Computed properties of Mo3AsP2 (P-6m2)

This crystal was modelled from Ta3AsP2 (P-6m2; itself made from TaP by substitution) by replacing Ta by Mo.

The geometry is from r2SCAN (our DFT code, 500 eV cutoff) under symmetry constraints. Values from the hybrid HSE06 (our DFT code) follow a separate relaxation.

Computing times, on virtual CPUs of a shared AMD EPYC server
Method | k-points | One run
r2SCAN (our DFT code) | 12×12×4 | 56 s on 1 CPU
r2SCAN+SOC (our DFT code) | 12×12×4 | 93 s on 1 CPU
mBEEF (VASP) | 12×12×4 | not given
HSE06 (our DFT code) | 10×10×3 | 76 s on 2 CPUs
One run is the wall time to compute the 6-atom cell from scratch, at fixed geometry with those k-points, plus any analysis of its bands, orbitals and charges, which differs between methods.

The formation energy's elemental references include orthorhombic P. The plasma energy is the unscreened one, from the bands' slopes on the Fermi surface, which was sampled on a fine grid of its own, and not on the k-mesh. It is not the plasmon's energy, which is shifted by transitions between bands. Among metals that have been measured, Drude fits to optical data mostly come within 10% of such values for simple and noble metals. They are up to about 40% lower for transition metals and their compounds, and lower still for strongly correlated ones. The mean over directions is a root mean square. The resistivity is only the part that phonons cause in a perfect, ordered crystal, by the Boltzmann equation with harmonic phonons and no thermal expansion. In tests, half of 74 compounds measured 1.1 to 2 times r2SCAN's value, or 1.2 to 2.1 times PBEsol's, in part from their defects. A quarter measured more, carbides often several times as much, and a few about a third less than was computed. The mean over directions is the inverse of the mean conductivity, and is near a polycrystal's value. HSE06 tends to make a metal's bands too wide and its moments too large, so a GGA is often nearer to measurement.

{"space_group": "P-6m2 (No. 187)", "abc_angstrom": [3.267, 3.267, 9.717], "angles": [90, 90, 120], "sites": [["P", "2g", 0, 0, 0.1628], ["As", "1b", 0, 0, 0.5], ["Mo", "1e", 0.6667, 0.3333, 0], ["Mo", "2i", 0.6667, 0.3333, 0.3242]]}

Property | Method and value
Formation energy (eV/atom) | r2SCAN gives −0.561, HSE06 gives −0.600
Volume per atom (Å³) | r2SCAN gives 14.97, HSE06 gives 14.61
Resistivity from phonons at 300 K (mean over directions), in μΩ cm | r2SCAN gives 12.9
Drude plasma energy (mean over directions), in eV | r2SCAN gives 5.29

It has no band gap in r2SCAN, and the states at the Fermi level are mainly Mo d. It has none in HSE06 either.

At 0 K, r2SCAN finds no imaginary vibration in a supercell of 300 atoms.